Relaxed structures: Ga3AlN4

In Ga3AlN4, every Al atom was replaced by Y, In or Sb. Each began in the structure of Ga3AlN4, and the atoms and the lattice relaxed within its symmetry.

Ga3YN4 (Cm), relaxed in r2SCAN:
{"group": "Cm", "cell": {"a": 12.176, "b": 3.335, "c": 5.794, "beta": 117.94}, "sites": [["Ga", "2a", 0.0075, 0, 0.6809], ["Ga", "2a", 0.2467, 0.5, 0.085], ["Ga", "2a", 0.4947, 0, 0.1567], ["N", "2a", 0.1729, 0.5, 0.3135], ["N", "2a", 0.1893, 0, 0.8825], ["N", "2a", 0.4381, 0.5, 0.2756], ["N", "2a", 0.4535, 0, 0.7817], ["Y", "2a", 0.2472, 0, 0.5741]]}

Ga3YN4 (Cm), relaxed in PBEsol:
{"group": "Cm", "cell": {"a": 12.163, "b": 3.33, "c": 5.781, "beta": 118.03}, "sites": [["Ga", "2a", 0.0072, 0, 0.6799], ["Ga", "2a", 0.247, 0.5, 0.0852], ["Ga", "2a", 0.4945, 0, 0.1567], ["N", "2a", 0.1733, 0.5, 0.3148], ["N", "2a", 0.1894, 0, 0.882], ["N", "2a", 0.438, 0.5, 0.2755], ["N", "2a", 0.4531, 0, 0.7809], ["Y", "2a", 0.2475, 0, 0.5749]]}

Ga3SbN4 (Cm), relaxed in PBEsol:
{"group": "Cm", "cell": {"a": 12.206, "b": 3.271, "c": 5.475, "beta": 111.49}, "sites": [["Ga", "2a", 0.0102, 0, 0.6809], ["Ga", "2a", 0.2432, 0.5, 0.0742], ["Ga", "2a", 0.4854, 0, 0.1683], ["N", "2a", 0.1566, 0.5, 0.33], ["N", "2a", 0.1941, 0, 0.8541], ["N", "2a", 0.4239, 0.5, 0.2759], ["N", "2a", 0.4773, 0, 0.8172], ["Sb", "2a", 0.2594, 0, 0.5493]]}

Ga3SbN4 (Cm), held on the lattice of Ga3AlN4, relaxed in r2SCAN:
{"group": "Cm", "cell": {"a": 11.646, "b": 3.164, "c": 5.477, "beta": 118.05}, "sites": [["Ga", "2a", 0.0256, 0.5, 0.2055], ["Ga", "2a", 0.2819, 0, 0.6228], ["Ga", "2a", 0.4924, 0.5, 0.6408], ["N", "2a", 0.085, 0, 0.4291], ["N", "2a", 0.3008, 0.5, 0.4477], ["N", "2a", 0.342, 0, 0.0402], ["N", "2a", 0.488, 0, 0.8248], ["Sb", "2a", 0.2343, 0.5, 0.039]]}

Ga3SbN4 (Cm), held on the lattice of Ga3AlN4, relaxed in PBEsol:
{"group": "Cm", "cell": {"a": 11.653, "b": 3.165, "c": 5.478, "beta": 118.04}, "sites": [["Ga", "2a", 0.0077, 0, 0.3599], ["Ga", "2a", 0.2183, 0.5, 0.3768], ["Ga", "2a", 0.4742, 0, 0.7934], ["N", "2a", 0.011, 0.5, 0.1738], ["N", "2a", 0.158, 0.5, 0.9611], ["N", "2a", 0.1989, 0, 0.5516], ["N", "2a", 0.4144, 0.5, 0.5699], ["Sb", "2a", 0.2675, 0, 0.9635]]}
